NbPdCu4 (F-43m)

The starting structure is a calculated one from the Alexandria database (agm001173958).

Our DFT code relaxed the cell in r2SCAN, with our DFT code's soft PAW datasets, plane waves to 500 eV, Gaussian smearing of 0.1 eV. A copy was also relaxed with the hybrid HSE06 (our DFT code).

Computing times, on virtual CPUs of a shared AMD EPYC server
Method | k-points | One run
r2SCAN (our DFT code) | 9×9×9 | 30 s on 1 CPU
r2SCAN+SOC (our DFT code) | 9×9×9 | 73 s on 1 CPU
MS1 (VASP) | 9×9×9 | not given
HSE06 (our DFT code) | 7×7×7 | 52 s on 4 CPUs
PBEsol+DMFT (w2dynamics) | 16×16×16 | not given
One run is the wall time to compute the 6-atom cell from scratch, at fixed geometry with those k-points, plus any analysis of its bands, orbitals and charges, which differs between methods. DMFT's k-points and times are for primitive cells, which can have fewer atoms, and one run covers its bands and all the iterations of its loop.

The plasma energy is the unscreened one, from the bands' slopes on the Fermi surface, which was sampled on a fine grid of its own, and not on the k-mesh. It is not the plasmon's energy, which is shifted by transitions between bands. Among metals that have been measured, Drude fits to optical data mostly come within 10% of such values for simple and noble metals. They are up to about 40% lower for transition metals and their compounds, and lower still for strongly correlated ones. The resistivity is only the part that phonons cause in a perfect, ordered crystal, by the Boltzmann equation with harmonic phonons and no thermal expansion. In tests, half of 74 compounds measured 1.1 to 2 times r2SCAN's value, or 1.2 to 2.1 times PBEsol's, in part from their defects. A quarter measured more, carbides often several times as much, and a few about a third less than was computed. With a mean free path under about 3 nm a real metal's resistivity begins to saturate. That is left out, and may be why PBEsol puts titanium's and vanadium's about 25% high. Vanadium's is 60% high in r2SCAN, which makes its coupling too strong. HSE06 tends to make a metal's bands too wide and its moments too large, so a GGA is often nearer to measurement.

The crystal is cubic (F-43m). Its primitive cell in extended XYZ format, in Å:
6
Lattice="0 3.3818 3.3818 3.3818 0 3.3818 3.3818 3.3818 0" pbc="T T T"
Cu 4.225 2.538 4.225
Cu 4.225 4.225 2.538
Cu 2.538 2.538 2.538
Cu 2.538 4.225 4.225
Nb 0 0 0
Pd 5.073 5.073 5.073

Property | r2SCAN | HSE06
Formation energy (eV/atom) | −0.101 | −0.065
Volume per atom (Å³) | 12.89 | 13.07
Resistivity from phonons at 300 K (mean over directions), in μΩ cm | 49.2 | n/a
Drude plasma energy (mean over directions), in eV | 3.91 | n/a

It has no band gap in r2SCAN. It has none in HSE06 either. Dynamical mean-field theory (PBEsol+DMFT in w2dynamics; U = 3 eV and J = 0.48 eV on Nb d; U = 5.1 eV and J = 0.7 eV on Pd d) describes the paramagnet at 600 K. Such results depend on U and J. The paramagnet is a Fermi liquid. It has a mass enhancement of 1.1 and no large unscreened d moment.

At 0 K, r2SCAN finds no imaginary vibration in a supercell of 162 atoms.